Relaxed structures: CoSn2

In CoSn2, every Sn atom was replaced by Si, Sc, In or Pb. Each began in the structure of CoSn2, and the atoms and the lattice relaxed within its symmetry.

CoSn2 (I4/mcm), relaxed in vdW-DF3-opt1 (Quantum ESPRESSO):
{"group": "I4/mcm", "cell": {"a": 6.311, "c": 5.44}, "sites": [["Co", "4a", 0, 0, 0.25], ["Sn", "8h", 0.1664, 0.3336, 0.5]]}

CoSn2 (I4/mcm), relaxed in optB88-vdW (VASP):
{"group": "I4/mcm", "cell": {"a": 6.377, "c": 5.499}, "sites": [["Co", "4a", 0, 0, 0.25], ["Sn", "8h", 0.1663, 0.3337, 0.5]]}

CoSi2 (I4/mcm), relaxed in PBEsol (our DFT code):
{"group": "I4/mcm", "cell": {"a": 5.434, "c": 4.804}, "sites": [["Co", "4a", 0, 0, 0.25], ["Si", "8h", 0.1581, 0.3419, 0.5]]}

CoPb2 (I4/mcm), relaxed in PBEsol (our DFT code):
{"group": "I4/mcm", "cell": {"a": 6.556, "c": 5.624}, "sites": [["Co", "4a", 0, 0, 0.25], ["Pb", "8h", 0.1682, 0.3318, 0.5]]}

CoPb2 (I4/mcm), relaxed in vdW-DF3-opt1 (Quantum ESPRESSO):
{"group": "I4/mcm", "cell": {"a": 6.591, "c": 5.666}, "sites": [["Co", "4a", 0, 0, 0.25], ["Pb", "8h", 0.1685, 0.3315, 0.5]]}

CoPb2 (I4/mcm), relaxed in optB88-vdW (VASP):
{"group": "I4/mcm", "cell": {"a": 6.677, "c": 5.725}, "sites": [["Co", "4a", 0, 0, 0.25], ["Pb", "8h", 0.1683, 0.3317, 0.5]]}

CoPb2 (I4/mcm), held on the lattice of CoSn2, relaxed in PBEsol (our DFT code):
{"group": "I4/mcm", "cell": {"a": 6.278, "c": 5.399}, "sites": [["Co", "4a", 0, 0, 0.25], ["Pb", "8h", 0.1665, 0.3335, 0.5]]}

CoPb2 (I4/mcm), held on the lattice of CoSn2, relaxed in r2SCAN (our DFT code):
{"group": "I4/mcm", "cell": {"a": 6.311, "c": 5.427}, "sites": [["Co", "4a", 0, 0, 0.25], ["Pb", "8h", 0.1668, 0.3332, 0.5]]}

CoPb2 (I4/mcm), held on the lattice of CoSn2, relaxed in HSE06 (our DFT code):
{"group": "I4/mcm", "cell": {"a": 6.267, "c": 5.407}, "sites": [["Co", "4a", 0, 0, 0.25], ["Pb", "8h", 0.1676, 0.3324, 0.5]]}
